Relaxed structures: HfTaSn2S8

In HfTaSn2S8, one Sn atom in 4 was replaced by Al or In. All runs used one cell of 24 atoms, in which the atoms and the lattice relaxed.

Al substituting for Sn in HfTaSn2S8 (C2/m), 1 in 4, relaxed in r2SCAN+D3(BJ):
24
Lattice="-0.0001 7.0976 0 1.5189 3.5488 -5.9782 -11.8748 -1.7743 0.1346" pbc="T T T"
Ta 1.516 3.549 -5.976
S -5.996 3.548 -5.781
Ta -10.351 5.324 -5.839
S -5.903 7.097 -5.838
S -9.201 3.548 -4.535
S -9.194 7.1 -4.537
Sn -4.793 1.774 -4.414
S -0.384 3.547 -4.404
Sn -4.793 5.323 -4.414
S -0.377 7.1 -4.405
Hf 0.759 1.776 -2.989
S -3.684 3.548 -2.991
Hf 0.75 5.323 -2.989
S -3.592 7.097 -3.047
S -6.696 1.842 -2.743
S -6.697 5.255 -2.743
S -9.98 1.778 -1.442
Al -5.558 3.548 -1.434
S -9.984 5.321 -1.442
Sn -5.561 7.097 -1.433
S -1.156 1.778 -1.299
S -1.16 5.321 -1.297
S -4.421 1.841 -0.122
S -4.421 5.255 -0.122

Al substituting for Sn in HfTaSn2S8 (C2/m), 1 in 4, relaxed in rVV10:
24
Lattice="-0.0001 7.2056 0 1.5427 3.6028 -6.066 -11.9225 -1.8012 0.1718" pbc="T T T"
Ta 1.54 3.603 -6.063
S -6.031 3.602 -5.852
Ta -10.373 5.405 -5.887
S -5.928 7.206 -5.921
S -9.213 3.601 -4.564
S -9.204 7.208 -4.567
Sn -4.798 1.801 -4.462
S -0.383 3.601 -4.465
Sn -4.799 5.404 -4.462
S -0.376 7.208 -4.466
S -3.568 7.205 -3.071
Hf 0.771 1.803 -3.032
S -3.67 3.603 -3.005
Hf 0.76 5.403 -3.033
S -6.74 1.88 -2.764
S -6.74 5.325 -2.764
S -10.005 1.805 -1.43
Al -5.576 3.603 -1.439
S -10.01 5.401 -1.43
Sn -5.58 7.205 -1.437
S -1.168 1.805 -1.316
S -1.173 5.401 -1.314
S -4.415 1.88 -0.112
S -4.415 5.325 -0.112

In substituting for Sn in HfTaSn2S8 (C2/m), 1 in 4, relaxed in r2SCAN+D3(BJ):
24
Lattice="0.0001 7.1662 0 1.5331 3.5831 -6.0378 -11.9604 -1.7917 0.1425" pbc="T T T"
Ta -10.427 8.952 -5.89
S -6.028 3.583 -5.827
S -6.022 7.166 -5.789
S -9.284 3.585 -4.59
S -9.286 7.164 -4.592
Sn -4.828 1.792 -4.452
Sn -4.828 5.375 -4.452
S -0.348 3.584 -4.442
S -0.354 7.166 -4.441
S -3.634 3.583 -3.116
S -3.631 7.166 -3.074
Hf -11.192 0 -2.877
Hf -11.189 3.583 -2.88
S -6.782 1.76 -2.832
S -6.781 5.406 -2.832
S -10.072 1.792 -1.456
S -10.072 5.374 -1.458
Sn -5.603 0 -1.439
In -5.601 3.583 -1.441
S -1.139 1.791 -1.309
S -1.142 5.375 -1.312
S -4.421 1.759 -0.049
Ta -0.002 3.588 -0.003
S -4.421 5.407 -0.049

In substituting for Sn in HfTaSn2S8 (C2/m), 1 in 4, relaxed in rVV10:
24
Lattice="0.0001 7.2791 0 1.558 3.6395 -6.1286 -11.9917 -1.82 0.1859" pbc="T T T"
Ta 1.558 10.913 -6.122
S -6.052 3.639 -5.898
S -6.046 7.279 -5.861
S -9.279 3.641 -4.619
S -9.283 7.277 -4.621
Sn -4.825 1.82 -4.498
S -0.343 3.641 -4.505
Sn -4.824 5.459 -4.498
S -0.351 7.278 -4.504
Hf 0.78 1.82 -3.064
S -3.604 3.639 -3.135
S -3.599 7.279 -3.097
S -6.82 1.79 -2.855
Hf -11.206 3.64 -2.882
S -6.819 5.489 -2.855
Sn -5.612 0 -1.44
S -10.082 1.82 -1.44
In -5.611 3.639 -1.442
S -10.082 5.459 -1.442
S -1.151 1.82 -1.329
S -1.153 5.46 -1.333
S -4.402 1.79 -0.028
Ta -0.003 3.646 -0.003
S -4.402 5.488 -0.028
